Relaxed structures: Sc6CrIr5

Hydrostatic pressure was applied to Sc6CrIr5. The atoms and the lattice relaxed at each pressure.

Sc6CrIr5 (Immm), spin-polarized, relaxed in PBEsol (VASP):
{"group": "Immm", "cell": {"a": 4.525, "b": 6.412, "c": 13.587}, "sites": [["Cr", "2b", 0, 0.5, 0.5], ["Ir", "2c", 0, 0, 0.5], ["Ir", "4i", 0, 0, 0.1626], ["Ir", "4j", 0, 0.5, 0.1674], ["Sc", "4g", 0, 0.2556, 0], ["Sc", "8l", 0, 0.2467, 0.3312]]}

Sc6CrIr5 (Immm), at 1.5 GPa, spin-polarized, relaxed in r2SCAN (VASP):
{"group": "Immm", "cell": {"a": 4.551, "b": 6.475, "c": 13.684}, "sites": [["Cr", "2b", 0, 0.5, 0.5], ["Ir", "2c", 0, 0, 0.5], ["Ir", "4i", 0, 0, 0.1626], ["Ir", "4j", 0, 0.5, 0.1674], ["Sc", "4g", 0, 0.2573, 0], ["Sc", "8l", 0, 0.246, 0.3307]]}

Sc6CrIr5 (Immm), at 1.5 GPa, spin-polarized, relaxed in PBEsol (VASP):
{"group": "Immm", "cell": {"a": 4.513, "b": 6.387, "c": 13.548}, "sites": [["Cr", "2b", 0, 0.5, 0.5], ["Ir", "2c", 0, 0, 0.5], ["Ir", "4i", 0, 0, 0.1628], ["Ir", "4j", 0, 0.5, 0.1674], ["Sc", "4g", 0, 0.2551, 0], ["Sc", "8l", 0, 0.2469, 0.3314]]}

Sc6CrIr5 (Immm), at 3 GPa, spin-polarized, relaxed in r2SCAN (VASP):
{"group": "Immm", "cell": {"a": 4.537, "b": 6.455, "c": 13.644}, "sites": [["Cr", "2b", 0, 0.5, 0.5], ["Ir", "2c", 0, 0, 0.5], ["Ir", "4i", 0, 0, 0.1627], ["Ir", "4j", 0, 0.5, 0.1674], ["Sc", "4g", 0, 0.257, 0], ["Sc", "8l", 0, 0.2461, 0.3308]]}

Sc6CrIr5 (Immm), at 3 GPa, spin-polarized, relaxed in PBEsol (VASP):
{"group": "Immm", "cell": {"a": 4.501, "b": 6.364, "c": 13.509}, "sites": [["Cr", "2b", 0, 0.5, 0.5], ["Ir", "2c", 0, 0, 0.5], ["Ir", "4i", 0, 0, 0.1629], ["Ir", "4j", 0, 0.5, 0.1674], ["Sc", "4g", 0, 0.2547, 0], ["Sc", "8l", 0, 0.2471, 0.3316]]}

Sc6CrIr5 (Immm), at 6 GPa, spin-polarized, relaxed in r2SCAN (VASP):
{"group": "Immm", "cell": {"a": 4.513, "b": 6.417, "c": 13.569}, "sites": [["Cr", "2b", 0, 0.5, 0.5], ["Ir", "2c", 0, 0, 0.5], ["Ir", "4i", 0, 0, 0.1628], ["Ir", "4j", 0, 0.5, 0.1673], ["Sc", "4g", 0, 0.2566, 0], ["Sc", "8l", 0, 0.2463, 0.331]]}

Sc6CrIr5 (Immm), at 6 GPa, spin-polarized, relaxed in PBEsol (VASP):
{"group": "Immm", "cell": {"a": 4.476, "b": 6.323, "c": 13.432}, "sites": [["Cr", "2b", 0, 0.5, 0.5], ["Ir", "2c", 0, 0, 0.5], ["Ir", "4i", 0, 0, 0.1632], ["Ir", "4j", 0, 0.5, 0.1673], ["Sc", "4g", 0, 0.2538, 0], ["Sc", "8l", 0, 0.2476, 0.3319]]}
